Relaxed structures: Pt2Si

In Pt2Si, a fraction x of the Pt atoms was replaced by Ni. Every composition used one cell of 9 atoms with 6 of these sites, and the atoms and the lattice relaxed.

Ni2Pt4Si3 (Amm2), relaxed in PBEsol (VASP):
{"group": "Amm2", "cell": {"a": 3.425, "b": 10.918, "c": 6.498}, "sites": [["Ni", "4e", 0.5, 0.1969, 0.1807], ["Pt", "2a", 0, 0, 0.2663], ["Pt", "2b", 0.5, 0, 0.6138], ["Pt", "4d", 0, 0.142, 0.8705], ["Si", "2b", 0.5, 0, 0.0056], ["Si", "4d", 0, 0.1636, 0.506]]}

Ni2Pt4Si3 (Amm2), relaxed in AM05 (SIESTA):
{"group": "Amm2", "cell": {"a": 3.31, "b": 11.192, "c": 6.491}, "sites": [["Ni", "4e", 0.5, 0.1918, 0.1914], ["Pt", "2a", 0, 0, 0.2649], ["Pt", "2b", 0.5, 0, 0.6145], ["Pt", "4d", 0, 0.1439, 0.8676], ["Si", "2b", 0.5, 0, 0.0008], ["Si", "4d", 0, 0.1646, 0.5008]]}

NiPtSi (P-62m), relaxed in AM05 (SIESTA) (doubtful: it relaxed to a cell whose proportions differ from the given one's by over 8%):
{"group": "P-62m", "cell": {"a": 6.618, "c": 3.005}, "sites": [["Ni", "3g", 0, 0.6249, 0.5], ["Pt", "3f", 0, 0.289, 0], ["Si", "1b", 0, 0, 0.5], ["Si", "2c", "1/3", "2/3", 0]]}

Ni5PtSi3 (Amm2), relaxed in PBEsol (VASP):
{"group": "Amm2", "cell": {"a": 3.016, "b": 10.821, "c": 6.366}, "sites": [["Ni", "2b", 0.5, 0, 0.6293], ["Ni", "4d", 0, 0.1391, 0.8623], ["Ni", "4e", 0.5, 0.1992, 0.181], ["Pt", "2a", 0, 0, 0.2798], ["Si", "2b", 0.5, 0, 0.9871], ["Si", "4d", 0, 0.1707, 0.5087]]}

Ni5PtSi3 (Amm2), relaxed in AM05 (SIESTA) (doubtful: it relaxed to a cell whose proportions differ from the given one's by over 8%):
{"group": "Amm2", "cell": {"a": 2.756, "b": 11.243, "c": 6.551}, "sites": [["Ni", "2b", 0.5, 0, 0.6378], ["Ni", "4d", 0, 0.1458, 0.856], ["Ni", "4e", 0.5, 0.1937, 0.1798], ["Pt", "2a", 0, 0, 0.2909], ["Si", "2b", 0.5, 0, 0.9854], ["Si", "4d", 0, 0.1708, 0.5072]]}

Ni2Si (P-62m), relaxed in PBEsol (VASP):
{"group": "P-62m", "cell": {"a": 6.405, "c": 2.7}, "sites": [["Ni", "3f", 0, 0.2897, 0], ["Ni", "3g", 0, 0.626, 0.5], ["Si", "1b", 0, 0, 0.5], ["Si", "2c", "1/3", "2/3", 0]]}

Ni2Si (P-62m), relaxed in AM05 (SIESTA):
{"group": "P-62m", "cell": {"a": 6.419, "c": 2.659}, "sites": [["Ni", "3f", 0, 0.2909, 0], ["Ni", "3g", 0, 0.6275, 0.5], ["Si", "1b", 0, 0, 0.5], ["Si", "2c", "1/3", "2/3", 0]]}
